Relaxed structures: CaAl2Si2

In CaAl2Si2, every Si atom was replaced by Ge or Pb. Each began in the structure of CaAl2Si2, and the atoms and the lattice relaxed within its symmetry.

CaAl2Pb2 (P-3m1), relaxed in PBEsol (VASP):
{"group": "P-3m1", "cell": {"a": 4.529, "c": 7.543}, "sites": [["Al", "2d", "1/3", "2/3", 0.6228], ["Ca", "1a", 0, 0, 0], ["Pb", "2d", "1/3", "2/3", 0.2422]]}

CaAl2Ge2 (P-3m1), held on the lattice of CaAl2Si2, relaxed in PBEsol (VASP):
{"group": "P-3m1", "cell": {"a": 4.131, "c": 6.983}, "sites": [["Al", "2d", "1/3", "2/3", 0.6294], ["Ca", "1a", 0, 0, 0], ["Ge", "2d", "1/3", "2/3", 0.2556]]}
